Computed properties of Hf2Ta3NbC4 (C2)

Hf2Ta3NbC4 was derived from HfNb2C2 (Immm) by replacing 75% of the Nb by Ta in an ordered pattern.

The DFT code relaxed the cell in r2SCAN, with the DFT code's soft PAW datasets, plane waves to 500 eV, Gaussian smearing of 0.1 eV. A copy was also relaxed with PBEsol and the machine-learned potential PET-OMAD-S.

Computing times, on virtual CPUs of a shared Intel Xeon server
Method | k-points | One run
r2SCAN | 7×7×7 | 5 min on 1 CPU
PBEsol | 7×7×7 | 2.6 min on 1 CPU
PET-OMAD-S | n/a | under 1 s on 1 CPU
One run is the wall time to compute the 10-atom cell from scratch, at fixed geometry with those k-points, plus any analysis of its bands, orbitals and charges, which differs between methods.

The formation energy's elemental references include diamond-cubic C. The density of states is a broadened average over interpolated bands, and can be 20% or more from the value at the Fermi level itself.

The crystal is monoclinic (C2). Its primitive cell in JSON:
{"lattice_angstrom": [[3.2128, 4.3433, 0.0], [3.2114, -4.3423, 0.0], [-1.6064, -2.1716, -4.9223]], "species": ["C", "C", "C", "C", "Ta", "Ta", "Ta", "Nb", "Hf", "Hf"], "fractional": [[0.5817, 0.7512, 0.6662], [0.0845, 0.2488, 0.6662], [0.9179, 0.7516, 0.3327], [0.4147, 0.2484, 0.3327], [0.184, 0.5, 0.3681], [0.6837, 0.0, 0.3674], [0.316, 0.0, 0.632], [0.817, 0.5, 0.6341], [0.9997, 0.0, 0.9993], [0.5007, 0.5, 0.0014]]}

Formation energy (eV/atom): r2SCAN gives −0.805, PBEsol gives −0.742, PET-OMAD-S gives −0.762
Volume per atom (Å³): r2SCAN gives 13.73, PBEsol gives 13.49, PET-OMAD-S gives 13.45
Bulk modulus (GPa): PBEsol gives 227, PET-OMAD-S gives 214
Density of states within 0.4 eV of E_F (states/eV per atom): r2SCAN gives 0.30, PBEsol gives 0.32

It has no band gap in r2SCAN, and the states at the Fermi level are mainly Ta d and Hf d.

At 0 K, r2SCAN finds no imaginary vibration at the zone centre.